Orthorhombic YCuSe2 from first principles

This crystal was derived from ScCuSe2 (Pnma) by replacing Sc by Y.

Method
The geometry is from r2SCAN (our DFT code, 500 eV cutoff) under symmetry constraints. Single-point runs followed with the hybrid HSE06 (VASP).

Computing times, on virtual CPUs of a shared AMD EPYC server
Method | k-points | One run
r2SCAN (our DFT code) | 2×6×4 | 62 s on 2 CPUs
r2SCAN+D3(BJ)-ATM (our DFT code) | 2×6×4 | 87 s on 2 CPUs
TPSSh (VASP) | 1×4×2 | not given
HSE06 (VASP) | 1×4×2 | not given
One run is the wall time to compute the 16-atom cell from scratch, at fixed geometry with those k-points, plus any analysis of its bands, orbitals and charges, which differs between methods.

For the thermal conductivity, force constants were fitted to randomly displaced supercells, with k-meshes of their own, for the phonons' Boltzmann equation with three-phonon, four-phonon and isotope scattering. The crystal is perfect, ordered and at its 0 K volume, and conduction and scattering by electrons are left out. With r2SCAN or PBEsol, half of about 90 measured crystals came within a fifth and nine in ten within a factor of 2, not counting the softest and most anharmonic, for which no value is given. Heat that tunnels between modes is added, by Wigner's formula. Where vibrations are sensitive to thermal motion, as here, PBEsol has typically come out a sixth too low. A learned potential lacks long-range dipole forces, and is typically 10 to 25% from DFT.

Structure
The crystal is orthorhombic (Pnma). Its primitive cell in extended XYZ format, in Å:
16
Lattice="14.0002 0 0 0 4.1029 0 0 0 6.5346" pbc="T T T"
Y 5.155 1.026 6.478
Y 8.845 3.077 0.056
Y 1.845 3.077 3.211
Y 12.155 1.026 3.324
Cu 0.601 1.026 0.836
Cu 13.4 3.077 5.699
Cu 6.4 3.077 4.103
Cu 7.601 1.026 2.432
Se 0.6 1.026 4.892
Se 13.4 3.077 1.643
Se 6.4 3.077 1.625
Se 7.6 1.026 4.91
Se 2.869 1.026 1.649
Se 11.131 3.077 4.886
Se 4.131 3.077 4.916
Se 9.869 1.026 1.619

Properties
Method | Band gap (eV) | Formation energy (eV/atom) | Volume per atom (Å³) | Mean lattice thermal conductivity at 300 K (W/(m K))
r2SCAN | 1.59 | −1.430 | 23.46 | 1.22
HSE06 | 2.23 | n/a | n/a | n/a

In r2SCAN the gap is indirect; the valence edge is mainly Se p and Cu d. LMBJ in the program VASP has no result, as it failed a test of convergence.

Stability
At 0 K, r2SCAN finds no imaginary vibration at the zone centre.